BaCaSbBr (R-3m)

The starting structure is a calculated one from the Alexandria database (agm005216743).

The geometry is from r2SCAN (VASP, 520 eV cutoff) under symmetry constraints. Single-point runs followed with the hybrid HSE06 (VASP). Values from PBEsol (VASP) follow a separate relaxation.

Computing times, on virtual CPUs of a shared Intel Xeon server
Method | k-points | One run
r2SCAN (VASP) | 5×5×5 | 3.8 min on 2 CPUs
PBEsol (VASP) | 5×5×5 | 4 min on 1 CPU
LAK (VASP) | 5×5×5 | 4.5 min on 6 CPUs
DD-r2SCANH (VASP) | 3×3×3 | 4.8 min on 8 CPUs
HSE06 (VASP) | 3×3×3 | 5.2 min on 8 CPUs
One run is the wall time to compute the 8-atom cell from scratch, at fixed geometry with those k-points, plus any analysis of its bands, orbitals and charges, which differs between methods. One run of DD-r2SCANH (VASP) leaves out the run for its permittivity. Semilocal runs correct the energies, forces and stresses of HSE06 (VASP) for a coarse k-mesh, and a single run's time leaves them out.

Spin-orbit coupling is left out of the properties listed below, though the crystal holds Sb. The formation energy's elemental references include the Br2 molecule. The HSE06 k-mesh is coarse, which can put its gap about 0.05 eV off.

The crystal is trigonal (R-3m). Its primitive cell in JSON:
{"lattice_angstrom": [[-5.2507, 0.0, 0.0], [2.6254, -4.5473, 0.0], [2.6254, 1.5158, 13.0008]], "species": ["Ca", "Ca", "Br", "Br", "Sb", "Sb", "Ba", "Ba"], "fractional": [[0.6072, 0.3036, 0.9108], [0.3928, 0.6964, 0.0892], [0.3912, 0.1956, 0.5869], [0.6088, 0.8044, 0.4131], [0.7723, 0.3862, 0.1585], [0.2277, 0.6138, 0.8415], [0.2142, 0.1071, 0.3213], [0.7858, 0.8929, 0.6787]]}

Property | r2SCAN | HSE06 | PBEsol
Band gap (eV) | 2.29 | 2.61 | 1.92
Formation energy (eV/atom) | −1.801 | n/a | −1.560
Volume per atom (Å³) | 38.80 | n/a | 37.11
Mean static permittivity | n/a | n/a | 11.1
Bulk modulus (GPa) | 30 | n/a | 31
Harmonic-mean electron mass (m_e) | 0.677 | 0.593 | 0.641

In r2SCAN the gap is indirect; the valence edge is mainly Sb p; the conduction edge is mainly Ca d and Ba d.

At 0 K, PBEsol finds no imaginary vibration at the zone centre.